Relaxed structures: Mg2La3In4

Films of Mg2La3In4 were cut with (001) or (110) faces. Each has the bulk's composition, and bare surfaces. Indices refer to the conventional cell of the ordered crystal (C2/m). The in-plane lattice was held at the bulk's, and all atoms relaxed.

The (001) surface of Mg2La3In4 (C2/m), 17.2 Å film, relaxed in r2SCAN:
18
Lattice="6.3953 0.0448 0 -1.9686 4.5711 0 0 0 28.6551" pbc="T T F"
La 4.579 1.972 6.93
In 1.603 3.4 6.872
Mg 1.545 0.665 7.778
In 3.681 4.295 9.246
In 3.498 1.506 10.228
La 0.382 2.874 10.151
La 3.362 4.157 12.697
Mg 2.212 0.952 12.786
In 0.097 2.751 13.54
In 4.253 1.832 15.115
Mg 2.139 3.631 15.87
La 0.989 0.426 15.958
In 0.853 3.077 18.427
La 3.969 1.709 18.504
In 0.67 0.289 19.409
Mg 2.806 3.918 20.877
La -0.228 2.611 21.725
In 2.748 1.183 21.783

The (001) surface of Mg2La3In4 (C2/m), 17.2 Å film, relaxed in PBEsol:
18
Lattice="6.2753 0.0001 0 -1.9635 4.5592 0 0 0 28.6551" pbc="T T F"
In 1.768 3.464 7.017
La 4.695 2.022 7.092
Mg 1.683 0.725 7.855
In 3.783 4.331 9.406
La 0.526 2.929 10.201
In 3.599 1.55 10.305
Mg 2.14 0.921 12.725
La 3.245 4.1 12.771
In 0.081 2.737 13.532
In 4.157 1.79 15.123
La 0.992 0.427 15.884
Mg 2.098 3.606 15.93
In 0.639 2.978 18.35
La 3.712 1.599 18.454
In 0.455 0.196 19.249
Mg 2.554 3.802 20.8
In 2.469 1.063 21.638
La -0.458 2.505 21.563

The (110) surface of Mg2La3In4 (C2/m), 9.0 Å film, relaxed in r2SCAN:
18
Lattice="6.3953 -0.1046 0 -2.9196 8.9875 0 0 0 20.9802" pbc="T T F"
Mg 3.255 6.551 6.832
La 1.687 3.431 7.163
In -1.284 8.894 7.204
In 4.848 4.246 7.796
La 4.823 0.824 7.902
In 0.486 6.563 8.176
In 1.378 1.366 9.72
La 3.637 6.909 10.072
Mg 3.481 3.177 10.273
Mg 0.346 8.139 10.707
La 0.191 4.408 10.908
In 5.369 0.962 11.26
In 3.341 4.753 12.804
La 1.924 1.504 13.078
In -1.02 7.07 13.184
In 5.112 2.422 13.776
La 2.14 7.885 13.817
Mg 0.572 4.765 14.149

The (110) surface of Mg2La3In4 (C2/m), 9.0 Å film, relaxed in PBEsol:
18
Lattice="6.2753 -0.0004 0 -2.7221 8.7608 0 0 0 20.9802" pbc="T T F"
Mg 3.28 6.464 6.835
La 1.748 3.361 7.167
In -1.131 8.674 7.198
In 4.873 4.211 7.818
La 4.706 0.862 7.964
In 0.6 6.401 8.225
In 1.377 1.35 9.709
La 3.711 6.817 10.054
Mg 3.442 3.215 10.239
Mg 0.496 7.936 10.741
La 0.227 4.334 10.927
In 5.282 1.04 11.272
In 3.337 4.749 12.755
La 1.954 1.528 13.016
In -0.935 6.94 13.162
In 5.068 2.477 13.783
La 2.19 7.79 13.813
Mg 0.657 4.686 14.145
